Relaxed structures: NiZnGa

In NiZnGa, every Ga atom was replaced by Al or Si. Each began in the structure of NiZnGa, and the atoms and the lattice relaxed within its symmetry.

NiZnGa (P42/mmc), relaxed in LDA (VASP):
{"group": "P4_2/mmc", "cell": {"a": 4.069, "c": 5.121}, "sites": [["Ga", "2d", 0, 0.5, 0.5], ["Ni", "2e", 0, 0, 0.25], ["Zn", "2c", 0, 0.5, 0]]}

NiZnGa (P42/mmc), relaxed in TM (VASP):
{"group": "P4_2/mmc", "cell": {"a": 4.104, "c": 5.163}, "sites": [["Ga", "2d", 0, 0.5, 0.5], ["Ni", "2e", 0, 0, 0.25], ["Zn", "2c", 0, 0.5, 0]]}

NiZnGa (P42/mmc), relaxed in SCAN (VASP):
{"group": "P4_2/mmc", "cell": {"a": 4.103, "c": 5.152}, "sites": [["Ga", "2d", 0, 0.5, 0.5], ["Ni", "2e", 0, 0, 0.25], ["Zn", "2c", 0, 0.5, 0]]}

NiZnGa (P42/mmc), relaxed in AM05 (SIESTA):
{"group": "P4_2/mmc", "cell": {"a": 4.106, "c": 5.193}, "sites": [["Ga", "2d", 0, 0.5, 0.5], ["Ni", "2e", 0, 0, 0.25], ["Zn", "2c", 0, 0.5, 0]]}

NiZnAl (P42/mmc), relaxed in PBEsol (our DFT code):
{"group": "P4_2/mmc", "cell": {"a": 4.11, "c": 5.175}, "sites": [["Al", "2d", 0, 0.5, 0.5], ["Ni", "2e", 0, 0, 0.25], ["Zn", "2c", 0, 0.5, 0]]}

NiZnAl (P42/mmc), relaxed in LDA (VASP):
{"group": "P4_2/mmc", "cell": {"a": 4.067, "c": 5.137}, "sites": [["Al", "2d", 0, 0.5, 0.5], ["Ni", "2e", 0, 0, 0.25], ["Zn", "2c", 0, 0.5, 0]]}

NiZnAl (P42/mmc), relaxed in TM (VASP):
{"group": "P4_2/mmc", "cell": {"a": 4.098, "c": 5.176}, "sites": [["Al", "2d", 0, 0.5, 0.5], ["Ni", "2e", 0, 0, 0.25], ["Zn", "2c", 0, 0.5, 0]]}

NiZnAl (P42/mmc), relaxed in SCAN (VASP):
{"group": "P4_2/mmc", "cell": {"a": 4.089, "c": 5.156}, "sites": [["Al", "2d", 0, 0.5, 0.5], ["Ni", "2e", 0, 0, 0.25], ["Zn", "2c", 0, 0.5, 0]]}

NiZnAl (P42/mmc), relaxed in HSE06 (our DFT code):
{"group": "P4_2/mmc", "cell": {"a": 4.127, "c": 5.229}, "sites": [["Al", "2d", 0, 0.5, 0.5], ["Ni", "2e", 0, 0, 0.25], ["Zn", "2c", 0, 0.5, 0]]}

NiZnAl (P42/mmc), relaxed in AM05 (SIESTA):
{"group": "P4_2/mmc", "cell": {"a": 4.102, "c": 5.196}, "sites": [["Al", "2d", 0, 0.5, 0.5], ["Ni", "2e", 0, 0, 0.25], ["Zn", "2c", 0, 0.5, 0]]}

NiZnSi (P42/mmc), unstable to distortion according to a learned potential, relaxed in PBEsol (our DFT code):
{"group": "P4_2/mmc", "cell": {"a": 3.965, "c": 5.218}, "sites": [["Ni", "2e", 0, 0, 0.25], ["Si", "2d", 0, 0.5, 0.5], ["Zn", "2c", 0, 0.5, 0]]}

NiZnSi (P42/mmc), unstable to distortion according to a learned potential, relaxed in LDA (VASP):
{"group": "P4_2/mmc", "cell": {"a": 3.931, "c": 5.187}, "sites": [["Ni", "2e", 0, 0, 0.25], ["Si", "2d", 0, 0.5, 0.5], ["Zn", "2c", 0, 0.5, 0]]}

NiZnSi (P42/mmc), unstable to distortion according to a learned potential, relaxed in TM (VASP):
{"group": "P4_2/mmc", "cell": {"a": 3.96, "c": 5.208}, "sites": [["Ni", "2e", 0, 0, 0.25], ["Si", "2d", 0, 0.5, 0.5], ["Zn", "2c", 0, 0.5, 0]]}

NiZnSi (P42/mmc), unstable to distortion according to a learned potential, relaxed in SCAN (VASP):
{"group": "P4_2/mmc", "cell": {"a": 3.963, "c": 5.205}, "sites": [["Ni", "2e", 0, 0, 0.25], ["Si", "2d", 0, 0.5, 0.5], ["Zn", "2c", 0, 0.5, 0]]}

NiZnSi (P42/mmc), unstable to distortion according to a learned potential, relaxed in HSE06 (our DFT code):
{"group": "P4_2/mmc", "cell": {"a": 3.996, "c": 5.227}, "sites": [["Ni", "2e", 0, 0, 0.25], ["Si", "2d", 0, 0.5, 0.5], ["Zn", "2c", 0, 0.5, 0]]}

NiZnSi (P42/mmc), unstable to distortion according to a learned potential, relaxed in AM05 (SIESTA):
{"group": "P4_2/mmc", "cell": {"a": 3.964, "c": 5.218}, "sites": [["Ni", "2e", 0, 0, 0.25], ["Si", "2d", 0, 0.5, 0.5], ["Zn", "2c", 0, 0.5, 0]]}

NiZnAl (P42/mmc), held on the lattice of NiZnGa, spin-polarized, relaxed in r2SCAN (our DFT code):
{"group": "P4_2/mmc", "cell": {"a": 4.135, "c": 5.17}, "sites": [["Al", "2d", 0, 0.5, 0.5], ["Ni", "2e", 0, 0, 0.25], ["Zn", "2c", 0, 0.5, 0]]}

NiZnAl (P42/mmc), held on the lattice of NiZnGa, spin-polarized, relaxed in PBEsol (our DFT code):
{"group": "P4_2/mmc", "cell": {"a": 4.118, "c": 5.162}, "sites": [["Al", "2d", 0, 0.5, 0.5], ["Ni", "2e", 0, 0, 0.25], ["Zn", "2c", 0, 0.5, 0]]}

NiZnAl (P42/mmc), held on the lattice of NiZnGa, spin-polarized, relaxed in LDA (VASP):
{"group": "P4_2/mmc", "cell": {"a": 4.069, "c": 5.121}, "sites": [["Al", "2d", 0, 0.5, 0.5], ["Ni", "2e", 0, 0, 0.25], ["Zn", "2c", 0, 0.5, 0]]}

NiZnAl (P42/mmc), held on the lattice of NiZnGa, spin-polarized, relaxed in TM (VASP):
{"group": "P4_2/mmc", "cell": {"a": 4.104, "c": 5.162}, "sites": [["Al", "2d", 0, 0.5, 0.5], ["Ni", "2e", 0, 0, 0.25], ["Zn", "2c", 0, 0.5, 0]]}

NiZnAl (P42/mmc), held on the lattice of NiZnGa, spin-polarized, relaxed in SCAN (VASP):
{"group": "P4_2/mmc", "cell": {"a": 4.103, "c": 5.152}, "sites": [["Al", "2d", 0, 0.5, 0.5], ["Ni", "2e", 0, 0, 0.25], ["Zn", "2c", 0, 0.5, 0]]}

NiZnAl (P42/mmc), held on the lattice of NiZnGa, spin-polarized, relaxed in HSE06 (our DFT code):
{"group": "P4_2/mmc", "cell": {"a": 4.135, "c": 5.249}, "sites": [["Al", "2d", 0, 0.5, 0.5], ["Ni", "2e", 0, 0, 0.25], ["Zn", "2c", 0, 0.5, 0]]}

NiZnAl (P42/mmc), held on the lattice of NiZnGa, spin-polarized, relaxed in AM05 (SIESTA):
{"group": "P4_2/mmc", "cell": {"a": 4.106, "c": 5.193}, "sites": [["Al", "2d", 0, 0.5, 0.5], ["Ni", "2e", 0, 0, 0.25], ["Zn", "2c", 0, 0.5, 0]]}
